Computed properties of MgCd2SSe2 (Imm2)

The starting structure is that of CdSe (F-43m), with 1/3 of the Cd replaced by Mg and 1/3 of the Se replaced by S in one ordered arrangement.

Method
PBE: plane-wave DFT (GPAW), gave the structure
HSE03: hybrid DFT (VASP), at the PBE geometry
PET-OMAD-S: machine-learned potential, relaxed for itself

Computing times, on virtual CPUs of a shared server
Method | k-points | One run
PBE (GPAW) | 6×6×6 | 2.4 min on 2 CPUs
GLLB-SC (GPAW) | 6×6×6 | 2.1 min on 2 CPUs
HSE03 (VASP) | 3×3×3 | not given
PET-OMAD-S | n/a | under 1 s on 1 CPU
One run is the wall time to compute the 6-atom cell from scratch, at fixed geometry with those k-points, plus any analysis of its bands, orbitals and charges, which differs between methods.

The formation energy's elemental references include the S8 molecule.

Structure
data_MgCd2SSe2
_symmetry_space_group_name_H-M 'Imm2'
_symmetry_Int_Tables_number 44
_cell_length_a 4.26
_cell_length_b 12.798
_cell_length_c 6.003
_cell_angle_alpha 90
_cell_angle_beta 90
_cell_angle_gamma 90
loop_
_atom_site_label
_atom_site_fract_x
_atom_site_fract_y
_atom_site_fract_z
Mg1 0 0 0.0186
S1 0.5 0 0.2342
Se1 0 0.1616 0.7574
Cd1 0 0.3393 0.9912

Mg has 2 S at 2.49 and 2 Se at 2.60 Å; Cd has 1 S at 2.57 and 3 Se at 2.66 to 2.67 Å.

Stability
At 0 K, PBE finds no imaginary vibration at the zone centre.

Properties
Property | PBE | HSE03 | PET-OMAD-S
Band gap (eV) | 1.20 | 1.97 | n/a
Formation energy (eV/atom) | −0.866 | n/a | −0.822
Volume per atom (Å³) | 27.28 | n/a | 26.19
Bulk modulus (GPa) | 48 | n/a | 52
Harmonic-mean electron mass (m_e) | 0.133 | n/a | n/a
Shear modulus (GPa) | 16 | n/a | 15

In PBE the gap is direct; the valence edge is mainly Se p; the conduction edge is mainly Cd s and Se s. GLLB-SC in the program GPAW disagrees on the band gap, giving 2.48 eV.